Relaxed structures: CaFe2As2

One point defect at a time was put into CaFe2As2: Ca vacancy; Fe vacancy. The perfect cell has 25 atoms. Its lattice was held, and the atoms relaxed.

A neutral Ca vacancy in CaFe2As2 (I4/mmm), 25-atom cell, relaxed in PBEsol (VASP):
{"group": "I4/m", "cell": {"a": 8.801, "c": 10.197}, "sites": [["As", "4e", 0, 0, 0.135], ["As", "16i", 0.0978, 0.7038, 0.3631], ["Ca", "8h", 0.1023, 0.6973, 0], ["Fe", "4d", 0, 0.5, 0.25], ["Fe", "16i", 0.1006, 0.2007, 0.2457]]}

A neutral Fe vacancy in CaFe2As2 (I4/mmm), 25-atom cell, relaxed in PBEsol (VASP):
{"group": "I-4", "cell": {"a": 8.801, "c": 10.197}, "sites": [["As", "4e", 0, 0, 0.1348], ["As", "8g", 0.0945, 0.6892, 0.6497], ["As", "8g", 0.0965, 0.6992, 0.3658], ["Ca", "2b", 0, 0, 0.5], ["Ca", "8g", 0.1016, 0.6985, 0.9985], ["Fe", "2c", 0, 0.5, 0.25], ["Fe", "8g", 0.1025, 0.1938, 0.7502], ["Fe", "8g", 0.1046, 0.1999, 0.2501]]}
